Hexagonal GdFeNi3B from first principles

The starting structure is that of YFeCo3B (P6/mmm), with Y replaced by Gd, and Co replaced by Ni.

VASP relaxed the atoms and the lattice in PBE+U, with PBE PAW potentials (B, Fe_pv, Ni_pv, Gd), a 520 eV cutoff, Gaussian smearing of 0.1 eV, U = 6 eV on Gd f and 6×6×4 k-points along the computed cell's own vectors. The spins are collinear and spin–orbit coupling is left out, so no moment has an orbital part. An atom's moment is the part within a sphere round it, so the atoms' moments needn't add up to the cell's. In a test, such moments on V to Ni lay typically 0.2 to 0.4 μB from measured ordered moments. In a test, a search of spin orders like the one below ended with antiparallel spins for three in four known antiferromagnets, and with parallel ones for seven in eight ferromagnets.

Computing times, on virtual CPUs of a shared Intel Xeon server
Method | k-points | Work | Runs | Total CPU time
PBE+U (VASP) | 6×6×4 | 1 cell of 12 atoms, relaxed | 5 | 4.6 h
A total includes any relaxation, mostly from another method's geometry, and further runs for band edges, spin states, other properties or references, whose cells and meshes can differ.

The PBE+U formation energy is against the pure elements, each relaxed by the same method, and has no fitted corrections. In a test on known compounds, such values lay typically 0.05 eV per atom from measured enthalpies, and over 0.18 in one case of ten. It doesn't show whether the crystal is stable against other compounds.

Net spin moment of the 12-atom cell: PBE+U gives 9.20 μB
Formation energy: PBE+U gives −0.359 eV/atom
Volume: PBE+U gives 12.78 Å³ per atom

In PBE+U the state given has antiparallel spins that don't cancel, and no gap or one of under 0.1 eV. Its spins started with sizes of 3 μB on Fe, 1.5 μB on Ni and 7 μB on Gd. The crystal was first relaxed from a start with the spin of Gd opposed to those of the 3d metals, and two other patterns of signs were then tried at that geometry. The first state is the one given. The nearest other had parallel spins, with a net moment of 19.30 μB for this cell, and lay 53 meV per atom of Fe or Gd above it. An order that wasn't tried may lie lower. The relaxation kept the symmetry of the atoms and their starting spins. Any distortions of under 0.02 Å were then averaged out.

The crystal is hexagonal (P6/mmm). Its 12-atom cell in JSON:
{"lattice_angstrom": [[5.0347, 0.0, 0.0], [-2.5173, 4.3602, 0.0], [0.0, 0.0, 6.9841]], "species": ["B", "B", "Fe", "Fe", "Ni", "Ni", "Ni", "Ni", "Ni", "Ni", "Gd", "Gd"], "fractional": [[0.6667, 0.3333, 0.5], [0.3333, 0.6667, 0.5], [0.6667, 0.3333, 0.0], [0.3333, 0.6667, 0.0], [0.5, 0.5, 0.7061], [0.5, 0.0, 0.7061], [0.0, 0.5, 0.7061], [0.5, 0.5, 0.2939], [0.5, 0.0, 0.2939], [0.0, 0.5, 0.2939], [0.0, 0.0, 0.0], [0.0, 0.0, 0.5]]}

Spin moments in μB, in the same order of atoms:
PBE+U: 0.00 0.00 −2.58 −2.58 −0.12 −0.12 −0.12 −0.12 −0.12 −0.12 7.03 6.95